Computed properties of MgCd3ZnS3Se2 (Cm)

MgCd3ZnS3Se2 was derived from Cd4ZnS3Se2 (Cm; itself made from CdS by substitution) by replacing 25% of the Cd by Mg in an ordered pattern.

Method
We optimised the atoms and lattice with plane-wave HSE06 in our DFT code, keeping the symmetry. For comparison we relaxed it with r2SCAN (our DFT code) and the machine-learned potential PET-OMAD-S.

Computing times, on virtual CPUs of a shared AMD EPYC server
Method | k-points | One run
HSE06 (our DFT code) | 6×6×6 | 3.7 min on 8 CPUs
r2SCAN (our DFT code) | 6×6×6 | 2.7 min on 2 CPUs
sX-LDA (VASP) | 3×3×3 | not given
PET-OMAD-S | n/a | under 1 s on 1 CPU
One run is the wall time to compute the 10-atom cell from scratch, at fixed geometry with those k-points, plus any analysis of its bands, orbitals and charges, which differs between methods.

The formation energy's elemental references include the S8 molecule.

Structure
data_MgCd3ZnS3Se2
_symmetry_space_group_name_H-M 'Cm'
_symmetry_Int_Tables_number 8
_cell_length_a 13.752
_cell_length_b 4.129
_cell_length_c 10.153
_cell_angle_alpha 90
_cell_angle_beta 119.62
_cell_angle_gamma 90
loop_
_atom_site_label
_atom_site_fract_x
_atom_site_fract_y
_atom_site_fract_z
S1 0.7959 0 0.4314
S2 0.6041 0 0.6567
S3 0.2055 0 0.0681
Zn1 0.7919 0 0.197
Se1 0.4064 0 0.8496
Se2 0.9858 0 0.2407
Mg1 0.0084 0 0.0042
Cd1 0.6012 0 0.4048
Cd2 0.3987 0 0.5836
Cd3 0.2022 0 0.8138

Properties
Method | Band gap (eV) | Formation energy (eV/atom) | Volume per atom (Å³) | Bulk modulus (GPa)
HSE06 | 2.24 | −0.933 | 25.06 | n/a
r2SCAN | 1.76 | −0.962 | 24.88 | n/a
PET-OMAD-S | n/a | −0.763 | 24.37 | 57

In HSE06 the gap is direct. Local-orbital LDA in the program CP2K disagrees on the band gap, giving 0.94 eV. PBEsol in our DFT code disagrees on the band gap, giving 1.19 eV.

Stability
At 0 K, PET-OMAD-S finds no imaginary vibration in a supercell of 80 atoms. Its HSE06 energy of mixing from Cd4ZnS3Se2 and Mg4ZnS3Se2 in the Cm structure is +7 meV/atom.